Relaxed structures: YGaSc2Al2N6

Hydrostatic pressure was applied to YGaSc2Al2N6. The atoms and the lattice relaxed at each pressure.

YGaSc2Al2N6 (C2), at 2 GPa, relaxed in PBE (Quantum ESPRESSO):
{"group": "C2", "cell": {"a": 5.379, "b": 9.49, "c": 5.371, "beta": 108.98}, "sites": [["Al", "2a", 0, 0.6665, 0], ["Al", "2b", 0, 0.1579, 0.5], ["Ga", "2b", 0, 0.8144, 0.5], ["N", "4c", 0.2327, 0.8247, 0.2618], ["N", "4c", 0.2457, 0.6633, 0.7446], ["N", "4c", 0.2492, 0.0219, 0.7499], ["Sc", "2a", 0, 0.003, 0], ["Sc", "2b", 0, 0.5021, 0.5], ["Y", "2a", 0, 0.3362, 0]]}

YGaSc2Al2N6 (C2), at 4 GPa, relaxed in PBE (Quantum ESPRESSO):
{"group": "C2", "cell": {"a": 5.369, "b": 9.437, "c": 5.36, "beta": 109.19}, "sites": [["Al", "2a", 0, 0.6669, 0], ["Al", "2b", 0, 0.159, 0.5], ["Ga", "2b", 0, 0.817, 0.5], ["N", "4c", 0.2338, 0.8239, 0.262], ["N", "4c", 0.2446, 0.6632, 0.7456], ["N", "4c", 0.2472, 0.0209, 0.748], ["Sc", "2a", 0, 0.0028, 0], ["Sc", "2b", 0, 0.5021, 0.5], ["Y", "2a", 0, 0.3363, 0]]}

YGaSc2Al2N6 (C2), at 6 GPa, relaxed in PBE (Quantum ESPRESSO):
{"group": "C2", "cell": {"a": 5.357, "b": 9.393, "c": 5.347, "beta": 109.33}, "sites": [["Al", "2a", 0, 0.6671, 0], ["Al", "2b", 0, 0.1598, 0.5], ["Ga", "2b", 0, 0.8189, 0.5], ["N", "4c", 0.2346, 0.8233, 0.2621], ["N", "4c", 0.2438, 0.6631, 0.7464], ["N", "4c", 0.2458, 0.0201, 0.7467], ["Sc", "2a", 0, 0.0027, 0], ["Sc", "2b", 0, 0.5021, 0.5], ["Y", "2a", 0, 0.3364, 0]]}
